Relaxed structures: MgFeAlO4

One point defect at a time was put into MgFeAlO4: Mg vacancy; Al-on-Mg antisite; Fe-on-Mg antisite. The perfect cell has 28 atoms. Its lattice was held, and the atoms relaxed.

MgFeAlO4 (Imma), spin-polarized, relaxed in r2SCAN (VASP):
{"group": "Imma", "cell": {"a": 5.764, "b": 5.809, "c": 8.231}, "sites": [["Al", "4d", 0.25, 0.25, 0.75], ["Fe", "4e", 0, 0.25, 0.1189], ["Mg", "4b", 0, 0, 0.5], ["O", "8h", 0, 0.0261, 0.7485], ["O", "8i", 0.2427, 0.25, 0.5196]]}

A neutral Mg vacancy in MgFeAlO4 (Imma), 28-atom cell, spin-polarized, relaxed in r2SCAN (VASP):
{"group": "P2/m", "cell": {"a": 5.809, "b": 5.764, "c": 8.231, "beta": 90.0}, "sites": [["Al", "4o", 0.2391, 0.2464, 0.2504], ["Fe", "2m", 0.2507, 0, 0.8783], ["Fe", "2n", 0.2542, 0.5, 0.6162], ["Mg", "1b", 0, 0.5, 0], ["Mg", "1e", 0.5, 0.5, 0], ["Mg", "1g", 0.5, 0, 0.5], ["O", "2m", 0.0247, 0, 0.2449], ["O", "2m", 0.4669, 0, 0.2572], ["O", "2n", 0.0207, 0.5, 0.2484], ["O", "2n", 0.4746, 0.5, 0.2481], ["O", "4o", 0.2505, 0.2568, 0.019], ["O", "4o", 0.2563, 0.264, 0.4827]]}

A neutral Mg vacancy in MgFeAlO4 (Imma), 28-atom cell, spin-polarized, relaxed in PBEsol (VASP):
{"group": "P2/m", "cell": {"a": 5.821, "b": 5.765, "c": 8.243, "beta": 90.0}, "sites": [["Al", "4o", 0.2382, 0.2466, 0.2507], ["Fe", "2m", 0.2513, 0, 0.8777], ["Fe", "2n", 0.2556, 0.5, 0.6162], ["Mg", "1b", 0, 0.5, 0], ["Mg", "1e", 0.5, 0.5, 0], ["Mg", "1g", 0.5, 0, 0.5], ["O", "2m", 0.0224, 0, 0.2448], ["O", "2m", 0.466, 0, 0.2571], ["O", "2n", 0.0202, 0.5, 0.2484], ["O", "2n", 0.4742, 0.5, 0.2482], ["O", "4o", 0.2503, 0.2554, 0.0184], ["O", "4o", 0.2565, 0.2659, 0.4832]]}

A neutral Al-on-Mg antisite in MgFeAlO4 (Imma), 28-atom cell, spin-polarized, relaxed in PBEsol (VASP):
{"group": "P2/m", "cell": {"a": 5.821, "b": 5.765, "c": 8.243, "beta": 90.0}, "sites": [["Al", "1d", 0.5, 0, 0], ["Al", "4o", 0.252, 0.2502, 0.2492], ["Fe", "2m", 0.2449, 0, 0.6203], ["Fe", "2n", 0.253, 0.5, 0.8794], ["Mg", "1a", 0, 0, 0], ["Mg", "1f", 0, 0.5, 0.5], ["Mg", "1h", 0.5, 0.5, 0.5], ["O", "2m", 0.031, 0, 0.2466], ["O", "2m", 0.4817, 0, 0.2351], ["O", "2n", 0.03, 0.5, 0.2462], ["O", "2n", 0.4724, 0.5, 0.2515], ["O", "4o", 0.251, 0.2554, 0.4786], ["O", "4o", 0.2651, 0.2301, 0.0161]]}

A neutral Fe-on-Mg antisite in MgFeAlO4 (Imma), 28-atom cell, spin-polarized, relaxed in r2SCAN (VASP):
28
Lattice="-5.7642 0 0 0 -5.8091 0 0 0 8.2306" pbc="T T T"
Mg 0 -5.792 0.005
O -4.371 -1.468 0.161
O -1.393 -1.468 0.161
Fe -2.882 -4.344 1.014
O 0 -2.766 2.042
O 0 -0.166 2.038
O -2.882 -2.735 2.077
Al -4.315 -1.446 2.075
Al -1.449 -1.446 2.075
O -2.882 -0.167 2.066
Fe 0 -4.366 3.142
O -4.278 -1.454 3.954
O -1.486 -1.454 3.954
Mg -2.882 -2.906 4.12
Mg -2.882 -0.004 4.114
O -4.279 -4.363 4.272
O -1.486 -4.363 4.272
Fe 0 -1.437 5.09
O -2.882 -5.655 6.161
O 0 -5.652 6.197
Al -4.319 -4.364 6.167
Al -1.445 -4.364 6.167
O -2.882 -3.068 6.156
O 0 -3.069 6.165
Fe -2.882 -1.448 7.239
O -4.379 -4.342 8.065
O -1.385 -4.342 8.065
Fe 0 -2.878 8.213

A neutral Fe-on-Mg antisite in MgFeAlO4 (Imma), 28-atom cell, spin-polarized, relaxed in PBEsol (VASP) (doubtful):
28
Lattice="-5.7654 0 0 0 -5.8211 0 0 0 8.2432" pbc="T T T"
Mg 0 -5.82 0.001
O -4.419 -1.54 0.135
O -1.346 -1.54 0.135
Fe -2.883 -4.328 0.994
O 0 -2.803 1.951
O -2.883 -0.179 2.029
O 0 -0.183 2.028
O -2.883 -2.751 2.079
Al -4.323 -1.469 2.051
Al -1.443 -1.469 2.051
Fe 0 -4.397 3.118
O -4.298 -1.463 3.951
O -1.467 -1.463 3.951
Mg -2.883 -2.911 4.121
Mg -2.883 -0.001 4.122
O -4.298 -4.359 4.293
O -1.467 -4.359 4.293
Fe 0 -1.423 5.125
O -2.883 -5.643 6.215
O 0 -5.638 6.217
Al -4.323 -4.353 6.193
Al -1.442 -4.353 6.193
O -2.883 -3.071 6.164
O 0 -3.017 6.291
Fe -2.883 -1.494 7.249
O -4.42 -4.279 8.108
O -1.346 -4.279 8.108
Fe 0 -2.91 8.242
